Relaxed structures: KSnAs

In KSnAs, every As atom was replaced by P, Sb or Bi. Each began in the structure of KSnAs, and the atoms and the lattice relaxed within its symmetry.

KSnAs (P63mc), relaxed in LDA (GPAW):
{"group": "P6_3mc", "cell": {"a": 4.058, "c": 12.378}, "sites": [["As", "2b", "1/3", "2/3", 0.6717], ["K", "2b", "1/3", "2/3", 0.9951], ["Sn", "2a", 0, 0, 0.2783]]}

KSnP (P63mc), relaxed in LDA (GPAW):
{"group": "P6_3mc", "cell": {"a": 3.928, "c": 12.366}, "sites": [["K", "2b", "1/3", "2/3", 0.9982], ["P", "2b", "1/3", "2/3", 0.6722], ["Sn", "2a", 0, 0, 0.2747]]}

KSnSb (P63mc), relaxed in LDA (GPAW):
{"group": "P6_3mc", "cell": {"a": 4.314, "c": 12.631}, "sites": [["K", "2b", "1/3", "2/3", 0.9857], ["Sb", "2b", "1/3", "2/3", 0.6736], ["Sn", "2a", 0, 0, 0.2858]]}

KSnBi (P63mc), relaxed in LDA (GPAW):
{"group": "P6_3mc", "cell": {"a": 4.429, "c": 12.605}, "sites": [["Bi", "2b", "1/3", "2/3", 0.6731], ["K", "2b", "1/3", "2/3", 0.9829], ["Sn", "2a", 0, 0, 0.2891]]}

KSnSb (P63mc), held on the lattice of KSnAs, relaxed in PBEsol (VASP):
{"group": "P6_3mc", "cell": {"a": 4.107, "c": 12.717}, "sites": [["K", "2b", "1/3", "2/3", 0.9845], ["Sb", "2b", "1/3", "2/3", 0.6714], ["Sn", "2a", 0, 0, 0.2892]]}

KSnSb (P63mc), held on the lattice of KSnAs, relaxed in LDA (GPAW):
{"group": "P6_3mc", "cell": {"a": 4.058, "c": 12.382}, "sites": [["K", "2b", "1/3", "2/3", 0.9845], ["Sb", "2b", "1/3", "2/3", 0.6704], ["Sn", "2a", 0, 0, 0.2901]]}
